Relaxed structures: Tl2Ga2Se3Te

The amount of Sb in Tl2Ga2Se3Te was varied, by putting it in place of one Se atom (site 3 of 3) in cells of 32 and 16 atoms. In each cell the atoms and the lattice relaxed.

Tl2Ga2Se3Te (R3m), relaxed in r2SCAN+D3(BJ):
{"group": "R3m", "cell": {"a": 3.989, "c": 49.936}, "sites": [["Ga", "3a", 0, 0, 0.059], ["Ga", "3a", 0, 0, 0.5545], ["Se", "3a", 0, 0, 0.413], ["Se", "3a", 0, 0, 0.8073], ["Se", "3a", 0, 0, 0.9086], ["Te", "3a", 0, 0, 0.3068], ["Tl", "3a", 0, 0, 0.0067], ["Tl", "3a", 0, 0, 0.502]]}

Tl2Ga2Se3Te (R3m), relaxed in r2SCAN+D4:
{"group": "R3m", "cell": {"a": 3.994, "c": 50.203}, "sites": [["Ga", "3a", 0, 0, 0.0589], ["Ga", "3a", 0, 0, 0.5543], ["Se", "3a", 0, 0, 0.4128], ["Se", "3a", 0, 0, 0.8075], ["Se", "3a", 0, 0, 0.9083], ["Te", "3a", 0, 0, 0.3071], ["Tl", "3a", 0, 0, 0.0068], ["Tl", "3a", 0, 0, 0.502]]}

Sb substituting for Se (site 3 of 3) in Tl2Ga2Se3Te (R3m), 8.33% Sb, relaxed in r2SCAN+D3(BJ):
{"group": "R3m", "cell": {"a": 8.015, "c": 49.477}, "sites": [["Ga", "3a", 0, 0, 0.447], ["Ga", "3a", 0, 0, 0.9401], ["Ga", "9b", 0.1668, 0.3337, 0.2729], ["Ga", "9b", 0.17, 0.3399, 0.7786], ["Sb", "3a", 0, 0, 0.0856], ["Se", "3a", 0, 0, 0.1936], ["Se", "3a", 0, 0, 0.5859], ["Se", "9b", 0.0004, 0.5002, 0.5861], ["Se", "9b", 0.1669, 0.3338, 0.4269], ["Se", "9b", 0.1674, 0.3348, 0.5277], ["Te", "3a", 0, 0, 0.6935], ["Te", "9b", 0.1676, 0.3351, 0.0267], ["Tl", "3a", 0, 0, 0.5001], ["Tl", "3a", 0, 0, 0.9931], ["Tl", "9b", 0.0013, 0.5007, 0.4986], ["Tl", "9b", 0.167, 0.3339, 0.3259]]}

Sb substituting for Se (site 3 of 3) in Tl2Ga2Se3Te (R3m), 8.33% Sb, relaxed in PBE+D3(BJ):
{"group": "R3m", "cell": {"a": 8.063, "c": 48.55}, "sites": [["Ga", "3a", 0, 0, 0.4458], ["Ga", "3a", 0, 0, 0.9396], ["Ga", "9b", 0.1669, 0.3338, 0.2724], ["Ga", "9b", 0.1699, 0.3399, 0.7773], ["Sb", "3a", 0, 0, 0.0832], ["Se", "3a", 0, 0, 0.1947], ["Se", "3a", 0, 0, 0.5847], ["Se", "9b", 0.0004, 0.5002, 0.585], ["Se", "9b", 0.1669, 0.3338, 0.4249], ["Se", "9b", 0.1674, 0.3348, 0.5289], ["Te", "3a", 0, 0, 0.696], ["Te", "9b", 0.1679, 0.3358, 0.029], ["Tl", "3a", 0, 0, 0.5004], ["Tl", "3a", 0, 0, 0.9942], ["Tl", "9b", 0.0014, 0.5007, 0.4989], ["Tl", "9b", 0.1677, 0.3353, 0.3271]]}

Sb substituting for Se (site 3 of 3) in Tl2Ga2Se3Te (R3m), 8.33% Sb, relaxed in r2SCAN+D4:
{"group": "R3m", "cell": {"a": 8.026, "c": 49.687}, "sites": [["Ga", "3a", 0, 0, 0.0599], ["Ga", "3a", 0, 0, 0.5528], ["Ga", "9b", 0.0003, 0.5001, 0.0604], ["Ga", "9b", 0.0067, 0.5033, 0.5546], ["Sb", "3a", 0, 0, 0.9142], ["Se", "3a", 0, 0, 0.414], ["Se", "3a", 0, 0, 0.8065], ["Se", "9b", 0.0005, 0.5002, 0.9062], ["Se", "9b", 0.0016, 0.5008, 0.8059], ["Se", "9b", 0.1669, 0.3338, 0.7471], ["Te", "3a", 0, 0, 0.3068], ["Te", "9b", 0.0017, 0.5009, 0.3069], ["Tl", "3a", 0, 0, 0.007], ["Tl", "3a", 0, 0, 0.4999], ["Tl", "9b", 0.0005, 0.5003, 0.0075], ["Tl", "9b", 0.1672, 0.3344, 0.8347]]}

Sb substituting for Se (site 3 of 3) in Tl2Ga2Se3Te (R3m), 16.7% Sb, relaxed in r2SCAN+D3(BJ):
16
Lattice="-2.0163 3.4924 0 2.0163 3.4924 0 0 -2.3283 -32.6718" pbc="T T T"
Te 0 2.328 -31.147
Sb 0 4.657 -28.447
Ga 0 0 -27.279
Tl 0 0 -24.637
Se 0 4.657 -23.235
Se 0 0 -20.328
Ga 0 2.328 -19.333
Tl 0 2.328 -16.713
Te 0 0 -15.055
Se 0 2.328 -11.843
Ga 0 4.657 -10.831
Tl 0 4.657 -8.203
Se 0 2.328 -6.829
Se 0 4.657 -3.825
Ga 0 0 -2.811
Tl 0 0 -0.176

Sb substituting for Se (site 3 of 3) in Tl2Ga2Se3Te (R3m), 16.7% Sb, relaxed in PBE+D3(BJ):
16
Lattice="-2.0224 3.5029 0 2.0224 3.5029 0 0 -2.3352 -32.1882" pbc="T T T"
Te 0 2.335 -30.594
Sb 0 4.67 -28.087
Ga 0 0 -26.873
Tl 0 0 -24.211
Se 0 4.67 -22.781
Se 0 0 -20.067
Ga 0 2.335 -19.053
Tl 0 2.335 -16.406
Te 0 0 -14.716
Se 0 2.335 -11.778
Ga 0 4.67 -10.739
Tl 0 4.67 -8.087
Se 0 2.335 -6.688
Se 0 4.67 -3.883
Ga 0 0 -2.846
Tl 0 0 -0.173
